Relaxed structures: K2SiF6

In K2SiF6, every Si atom was replaced by Sn, Hf or Pb. Each began in the structure of K2SiF6, and the atoms and the lattice relaxed within its symmetry.

K2SnF6 (Fm-3m), unstable to distortion according to a learned potential, relaxed in LDA (ABINIT):
{"group": "Fm-3m", "cell": {"a": 8.133}, "sites": [["F", "24e", 0, 0, 0.241], ["K", "8c", 0.25, 0.25, 0.25], ["Sn", "4a", 0, 0, 0]]}

K2SnF6 (Fm-3m), unstable to distortion according to a learned potential, relaxed in PBE (CP2K):
{"group": "Fm-3m", "cell": {"a": 8.758}, "sites": [["F", "24e", 0, 0, 0.229], ["K", "8c", 0.25, 0.25, 0.25], ["Sn", "4a", 0, 0, 0]]}

K2HfF6 (Fm-3m), unstable to distortion according to a learned potential, relaxed in r2SCAN (VASP) (doubtful):
{"group": "Fm-3m", "cell": {"a": 8.459}, "sites": [["F", "24e", 0, 0, 0.2344], ["Hf", "4a", 0, 0, 0], ["K", "8c", 0.25, 0.25, 0.25]]}

K2HfF6 (Fm-3m), unstable to distortion according to a learned potential, relaxed in LDA (ABINIT):
{"group": "Fm-3m", "cell": {"a": 8.169}, "sites": [["F", "24e", 0, 0, 0.2397], ["Hf", "4a", 0, 0, 0], ["K", "8c", 0.25, 0.25, 0.25]]}

K2HfF6 (Fm-3m), unstable to distortion according to a learned potential, relaxed in PBE (CP2K):
{"group": "Fm-3m", "cell": {"a": 8.741}, "sites": [["F", "24e", 0, 0, 0.2271], ["Hf", "4a", 0, 0, 0], ["K", "8c", 0.25, 0.25, 0.25]]}

K2PbF6 (Fm-3m), unstable to distortion according to a learned potential, relaxed in r2SCAN (VASP):
{"group": "Fm-3m", "cell": {"a": 8.521}, "sites": [["F", "24e", 0, 0, 0.2432], ["K", "8c", 0.25, 0.25, 0.25], ["Pb", "4a", 0, 0, 0]]}

K2PbF6 (Fm-3m), unstable to distortion according to a learned potential, relaxed in LDA (ABINIT):
{"group": "Fm-3m", "cell": {"a": 8.245}, "sites": [["F", "24e", 0, 0, 0.2494], ["K", "8c", 0.25, 0.25, 0.25], ["Pb", "4a", 0, 0, 0]]}

K2PbF6 (Fm-3m), unstable to distortion according to a learned potential, relaxed in PBE (CP2K):
{"group": "Fm-3m", "cell": {"a": 8.869}, "sites": [["F", "24e", 0, 0, 0.2357], ["K", "8c", 0.25, 0.25, 0.25], ["Pb", "4a", 0, 0, 0]]}
